Relaxed structures: Ga2AlP2As

Films of Ga2AlP2As with (11-20) faces were cut to different thicknesses. Each has the bulk's composition, and bare surfaces. Indices refer to the conventional cell of the ordered crystal (P3m1). The in-plane lattice was held at the bulk's, and all atoms relaxed.

The (11-20) surface of Ga2AlP2As (P3m1), 3.9 Å film, relaxed in PBEsol (VASP):
12
Lattice="9.566 0 0 0 6.7581 0 0 0 14.951" pbc="T T F"
As 4.114 5.803 6.159
P 7.31 3.525 6.348
P 0.914 1.345 6.353
Al 3.037 0.946 7.244
Ga 9.436 3.228 7.228
Ga 6.279 5.428 7.195
Al 3.037 4.325 7.707
Ga 9.436 6.607 7.723
Ga 6.279 2.049 7.756
P 7.31 0.146 8.603
P 0.914 4.724 8.598
As 4.114 2.424 8.792

The (11-20) surface of Ga2AlP2As (P3m1), 5.9 Å film, relaxed in PBEsol (VASP):
18
Lattice="9.566 0 0 0 6.7581 0 0 0 16.902" pbc="T T F"
As 3.978 5.585 6.188
P 0.746 1.128 6.331
P 7.207 3.384 6.327
Al 3.014 0.954 6.839
Ga 9.451 3.213 6.886
Ga 6.3 5.46 6.877
Ga 0.122 0.175 8.451
P 7.301 0.154 8.451
As 4.108 2.427 8.451
Ga 6.586 2.438 8.451
P 0.902 4.67 8.451
Al 3.293 4.754 8.451
Ga 9.451 3.213 10.016
Ga 6.3 5.46 10.025
Al 3.014 0.954 10.063
P 0.746 1.128 10.571
P 7.207 3.384 10.575
As 3.978 5.585 10.714

The (11-20) surface of Ga2AlP2As (P3m1), 7.8 Å film, relaxed in PBEsol (VASP):
24
Lattice="9.566 0 0 0 6.7581 0 0 0 18.8529" pbc="T T F"
As 3.995 5.599 6.124
P 0.742 1.128 6.335
P 7.195 3.374 6.342
Al 2.984 0.894 6.935
Ga 9.411 3.171 6.996
Ga 6.266 5.414 6.98
Al 3.23 4.657 8.269
Ga 0.074 0.104 8.358
Ga 6.517 2.355 8.364
P 7.275 0.104 8.503
As 4.061 2.369 8.51
P 0.862 4.621 8.5
P 7.275 3.483 10.35
As 4.061 5.748 10.343
P 0.862 1.242 10.353
Ga 0.074 3.483 10.495
Ga 6.517 5.734 10.489
Al 3.23 1.278 10.584
Ga 6.266 2.035 11.873
Al 2.984 4.273 11.918
Ga 9.411 6.55 11.856
P 0.742 4.507 12.518
P 7.195 6.753 12.511
As 3.995 2.22 12.729
